Crystal record: Ag6Si (C2/m)

This crystal was built from Ag6Al (C2/m) by replacing Al by Si.

How was it computed?
Structure relaxed by r2SCAN in our DFT code. Relaxed separately: PBEsol (our DFT code), the machine-learned potential MACE-MPA-0 and SG4 (VASP).

Computing times, on virtual CPUs of a shared AMD EPYC server
Method | k-points | One run
r2SCAN (our DFT code) | 10×10×6 | 1.9 min on 1 CPU
PBEsol (our DFT code) | 10×10×6 | 76 s on 1 CPU
SG4 (VASP) | 10×10×6 | not given
r2SCAN+SOC (our DFT code) | 10×10×6 | 55 s on 4 CPUs
HSE06 (our DFT code) | 8×8×5 | 50 s on 6 CPUs
HISS (our DFT code) | 8×8×5 | 54 s on 6 CPUs
MACE-MPA-0 | n/a | under 1 s on 1 CPU
One run is the wall time to compute the 7-atom cell from scratch, at fixed geometry with those k-points, plus any analysis of its bands, orbitals and charges, which differs between methods.

The cell's proportions changed by 39% as it relaxed. SG4 is a GGA for solids, built on the semiclassical atom's expansion to fourth order. The density of states is a broadened average over interpolated bands, and can be 20% or more from the value at the Fermi level itself.

What does the calculation predict?
Property | Method and value
Formation energy (eV/atom) | r2SCAN gives 0.111, PBEsol gives 0.055, MACE-MPA-0 gives 0.088, SG4 gives 0.038
Volume per atom (Å³) | r2SCAN gives 16.95, PBEsol gives 16.35, MACE-MPA-0 gives 17.41, SG4 gives 16.33
Bulk modulus (GPa) | PBEsol gives 117, MACE-MPA-0 gives 86
Density of states at E_F (states/eV per atom) | r2SCAN gives 0.24, PBEsol gives 0.25, SG4 gives 0.25
Shear modulus (GPa) | PBEsol gives 27, MACE-MPA-0 gives 18
Debye temperature from elasticity (K) | PBEsol gives 220, MACE-MPA-0 gives 184
Highest phonon at Γ (cm⁻¹) | r2SCAN gives 263, PBEsol gives 275, MACE-MPA-0 gives 242

It has no band gap in r2SCAN. It has none in HSE06 or HISS either.

What is known of its stability?
At 0 K, r2SCAN finds no imaginary vibration at the zone centre. In r2SCAN it is unstable against its elements.

Where are the atoms?
The crystal is monoclinic, C2/m (No. 12), with a = 9.627 Å, b = 4.545 Å, c = 5.436 Å, β = 94.0°. Its sites are Si 2a (0, 0, 0); Ag 4i (0.138, 0, 0.603), 4i (0.257, 0, 0.153), 4i (0.560, 0, 0.262).